Orthorhombic Ba2NiCu from first principles

This crystal was modelled from Ba2PtCu (Amm2) by replacing Pt by Ni.

How was it computed?
Structure relaxed by PBEsol in our DFT code. Relaxed separately: the machine-learned potential MACE-MPA-0.

Computing times, on virtual CPUs of a shared AMD EPYC server
Method | k-points | One run
PBEsol (our DFT code) | 8×9×9 | 79 s on 1 CPU
HSE06 (our DFT code) | 8×9×9 | 81 s on 8 CPUs
MACE-MPA-0 | n/a | under 1 s on 1 CPU
One run is the wall time to compute the 4-atom cell from scratch, at fixed geometry with those k-points, plus any analysis of its bands, orbitals and charges, which differs between methods.

The properties listed below are for a state with no moment on Ni. The plasma energy is the unscreened one, from the bands' slopes on the Fermi surface, which was sampled on a fine grid of its own, and not on the k-mesh. It is not the plasmon's energy, which is shifted by transitions between bands. Among metals that have been measured, Drude fits to optical data mostly come within 10% of such values for simple and noble metals. They are up to about 40% lower for transition metals and their compounds, and lower still for strongly correlated ones. The mean over directions is a root mean square. The product ρλ of resistivity and mean free path follows from the Fermi surface alone, which was sampled on a fine grid of its own, and not on the k-mesh. It assumes one mean free path λ for all electrons, and gives neither ρ nor λ by itself. The smaller it is, the less resistivity a thin film's or wire's surfaces add. As a guide to real films it is rough: among metals that have been measured, fits to resistivity against thickness match it for some, and are larger for most, at times tenfold. The mean over directions is a harmonic one.

Where are the atoms?
{"space_group": "Amm2 (No. 38)", "abc_angstrom": [4.407, 4.406, 11.865], "angles": [90, 90, 90], "sites": [["Cu", "2b", 0.5, 0, 0.5947], ["Ba", "2a", 0, 0, 0.0055], ["Ba", "2b", 0.5, 0, 0.2801], ["Ni", "2a", 0, 0, 0.6814]]}

What does the calculation predict?
Property | Method and value
Formation energy (eV/atom) | PBEsol gives 0.052, MACE-MPA-0 gives 0.019
Volume per atom (Å³) | PBEsol gives 28.79, MACE-MPA-0 gives 33.75
Drude plasma energy (mean over directions), in eV | PBEsol gives 3.29
Resistivity times mean free path, ρλ (mean over directions), in 10⁻¹⁶ Ω m² | PBEsol gives 18.7

It has no band gap in PBEsol. It has none in HSE06 either. Local-orbital LDA in the program SIESTA disagrees on the volume per atom, giving 25.99 Å³. r2SCAN in our DFT code has no result, as it relaxes the crystal to another structure.

What is known of its stability?
At 0 K, PBEsol finds an imaginary vibration in a supercell of 108 atoms, which may only come from too few k-points, though PBEsol in the program VASP finds no imaginary vibration at the zone centre. In PBEsol it is unstable against its elements.